Relaxed structures: MgTe

Biaxial strain was applied to MgTe in the (111) plane. Positive strain is tensile. The atoms and the rest of the lattice relaxed, so that the only stress is the imposed one.

MgTe (Fm-3m), relaxed in vdW-DF3-opt1 (Quantum ESPRESSO):
{"group": "Fm-3m", "cell": {"a": 5.923}, "sites": [["Mg", "4a", 0, 0, 0], ["Te", "4b", 0, 0, 0.5]]}

MgTe (Fm-3m), +1.5% biaxial strain in the (111) plane, relaxed in r2SCAN (VASP):
{"group": "R-3m", "cell": {"a": 4.266, "c": 10.208}, "sites": [["Mg", "3a", 0, 0, 0], ["Te", "3b", 0, 0, 0.5]]}

MgTe (Fm-3m), +1.5% biaxial strain in the (111) plane, relaxed in PBEsol (VASP):
{"group": "R-3m", "cell": {"a": 4.239, "c": 10.129}, "sites": [["Mg", "3a", 0, 0, 0], ["Te", "3b", 0, 0, 0.5]]}

MgTe (Fm-3m), +1.5% biaxial strain in the (111) plane, relaxed in vdW-DF3-opt1 (Quantum ESPRESSO):
{"group": "R-3m", "cell": {"a": 4.251, "c": 10.165}, "sites": [["Mg", "3a", 0, 0, 0], ["Te", "3b", 0, 0, 0.5]]}

MgTe (Fm-3m), +1.5% biaxial strain in the (111) plane, relaxed in LAK (VASP):
{"group": "R-3m", "cell": {"a": 4.312, "c": 10.323}, "sites": [["Mg", "3a", 0, 0, 0], ["Te", "3b", 0, 0, 0.5]]}

MgTe (Fm-3m), +3% biaxial strain in the (111) plane, relaxed in r2SCAN (VASP):
{"group": "R-3m", "cell": {"a": 4.329, "c": 10.122}, "sites": [["Mg", "3a", 0, 0, 0], ["Te", "3b", 0, 0, 0.5]]}

MgTe (Fm-3m), +3% biaxial strain in the (111) plane, relaxed in PBEsol (VASP):
{"group": "R-3m", "cell": {"a": 4.302, "c": 10.03}, "sites": [["Mg", "3a", 0, 0, 0], ["Te", "3b", 0, 0, 0.5]]}

MgTe (Fm-3m), +3% biaxial strain in the (111) plane, relaxed in vdW-DF3-opt1 (Quantum ESPRESSO):
{"group": "R-3m", "cell": {"a": 4.314, "c": 10.071}, "sites": [["Mg", "3a", 0, 0, 0], ["Te", "3b", 0, 0, 0.5]]}

MgTe (Fm-3m), +3% biaxial strain in the (111) plane, relaxed in LAK (VASP):
{"group": "R-3m", "cell": {"a": 4.376, "c": 10.246}, "sites": [["Mg", "3a", 0, 0, 0], ["Te", "3b", 0, 0, 0.5]]}

MgTe (Fm-3m), +4.5% biaxial strain in the (111) plane, relaxed in r2SCAN (VASP):
{"group": "R-3m", "cell": {"a": 4.392, "c": 10.038}, "sites": [["Mg", "3a", 0, 0, 0], ["Te", "3b", 0, 0, 0.5]]}

MgTe (Fm-3m), +4.5% biaxial strain in the (111) plane, relaxed in PBEsol (VASP):
{"group": "R-3m", "cell": {"a": 4.364, "c": 9.923}, "sites": [["Mg", "3a", 0, 0, 0], ["Te", "3b", 0, 0, 0.5]]}

MgTe (Fm-3m), +4.5% biaxial strain in the (111) plane, relaxed in vdW-DF3-opt1 (Quantum ESPRESSO):
{"group": "R-3m", "cell": {"a": 4.377, "c": 9.971}, "sites": [["Mg", "3a", 0, 0, 0], ["Te", "3b", 0, 0, 0.5]]}

MgTe (Fm-3m), +4.5% biaxial strain in the (111) plane, relaxed in LAK (VASP):
{"group": "R-3m", "cell": {"a": 4.44, "c": 10.17}, "sites": [["Mg", "3a", 0, 0, 0], ["Te", "3b", 0, 0, 0.5]]}

MgTe (Fm-3m), +4.5% biaxial strain in the (111) plane, other dimensions held, relaxed in r2SCAN (VASP):
{"group": "R-3m", "cell": {"a": 4.392, "c": 10.296}, "sites": [["Mg", "3a", 0, 0, 0], ["Te", "3b", 0, 0, 0.5]]}

MgTe (Fm-3m), +4.5% biaxial strain in the (111) plane, other dimensions held, relaxed in PBEsol (VASP):
{"group": "R-3m", "cell": {"a": 4.364, "c": 10.23}, "sites": [["Mg", "3a", 0, 0, 0], ["Te", "3b", 0, 0, 0.5]]}

MgTe (Fm-3m), +4.5% biaxial strain in the (111) plane, other dimensions held, relaxed in vdW-DF3-opt1 (Quantum ESPRESSO):
{"group": "R-3m", "cell": {"a": 4.377, "c": 10.259}, "sites": [["Mg", "3a", 0, 0, 0], ["Te", "3b", 0, 0, 0.5]]}

MgTe (Fm-3m), +4.5% biaxial strain in the (111) plane, other dimensions held, relaxed in LAK (VASP):
{"group": "R-3m", "cell": {"a": 4.44, "c": 10.407}, "sites": [["Mg", "3a", 0, 0, 0], ["Te", "3b", 0, 0, 0.5]]}
